Relaxed structures: BN

Shear strain was applied to BN between [110] and [001]. The strain is the decrease of the right angle between them, in hundredths of a radian. Only the atoms relaxed in the strained cells.

BN (F-43m), relaxed in PBEsol+D3 (SIESTA):
{"group": "F-43m", "cell": {"a": 3.614}, "sites": [["B", "4a", 0, 0, 0], ["N", "4d", 0.25, 0.25, 0.75]]}

BN (F-43m), +1.5% shear strain between [110] and [001], relaxed in SCAN+rVV10 (VASP):
{"group": "Cm", "cell": {"a": 4.383, "b": 2.549, "c": 2.549, "beta": 124.69}, "sites": [["B", "2a", 0, 0, 0.9999], ["N", "2a", 0.25, 0.5, 0.2501]]}

BN (F-43m), +1.5% shear strain between [110] and [001], relaxed in PBEsol+D3 (SIESTA):
{"group": "Cm", "cell": {"a": 4.395, "b": 2.555, "c": 2.555, "beta": 124.69}, "sites": [["B", "2a", 0, 0, 0.9996], ["N", "2a", 0.25, 0.5, 0.2504]]}

BN (F-43m), +3% shear strain between [110] and [001], relaxed in r2SCAN (VASP):
{"group": "Cm", "cell": {"a": 4.363, "b": 2.555, "c": 2.555, "beta": 124.11}, "sites": [["B", "2a", 0.0002, 0, 0], ["N", "2a", 0.2498, 0.5, 0.25]]}

BN (F-43m), +3% shear strain between [110] and [001], relaxed in PBEsol (Quantum ESPRESSO):
{"group": "Cm", "cell": {"a": 4.356, "b": 2.551, "c": 2.551, "beta": 124.11}, "sites": [["B", "2a", 0.0001, 0, 0.9996], ["N", "2a", 0.2499, 0.5, 0.2504]]}

BN (F-43m), +3% shear strain between [110] and [001], relaxed in SCAN+rVV10 (VASP):
{"group": "Cm", "cell": {"a": 4.352, "b": 2.549, "c": 2.549, "beta": 124.11}, "sites": [["B", "2a", 0.0002, 0, 0.9999], ["N", "2a", 0.2498, 0.5, 0.2501]]}

BN (F-43m), +3% shear strain between [110] and [001], relaxed in PBEsol+D3 (SIESTA):
{"group": "Cm", "cell": {"a": 4.363, "b": 2.555, "c": 2.556, "beta": 124.11}, "sites": [["B", "2a", 0.0001, 0, 0.9992], ["N", "2a", 0.2499, 0.5, 0.2508]]}

BN (F-43m), +4.5% shear strain between [110] and [001], relaxed in r2SCAN (VASP):
{"group": "Cm", "cell": {"a": 4.332, "b": 2.555, "c": 2.556, "beta": 123.54}, "sites": [["B", "2a", 0.0004, 0, 0.0001], ["N", "2a", 0.2496, 0.5, 0.2499]]}

BN (F-43m), +4.5% shear strain between [110] and [001], relaxed in PBEsol (Quantum ESPRESSO):
{"group": "Cm", "cell": {"a": 4.324, "b": 2.551, "c": 2.551, "beta": 123.54}, "sites": [["B", "2a", 0.0003, 0, 0.9995], ["N", "2a", 0.2497, 0.5, 0.2505]]}

BN (F-43m), +4.5% shear strain between [110] and [001], relaxed in SCAN+rVV10 (VASP):
{"group": "Cm", "cell": {"a": 4.321, "b": 2.549, "c": 2.549, "beta": 123.54}, "sites": [["B", "2a", 0.0003, 0, 0.9999], ["N", "2a", 0.2497, 0.5, 0.2501]]}

BN (F-43m), +4.5% shear strain between [110] and [001], relaxed in PBEsol+D3 (SIESTA):
{"group": "Cm", "cell": {"a": 4.332, "b": 2.555, "c": 2.556, "beta": 123.54}, "sites": [["B", "2a", 0.0003, 0, 0.999], ["N", "2a", 0.2497, 0.5, 0.251]]}
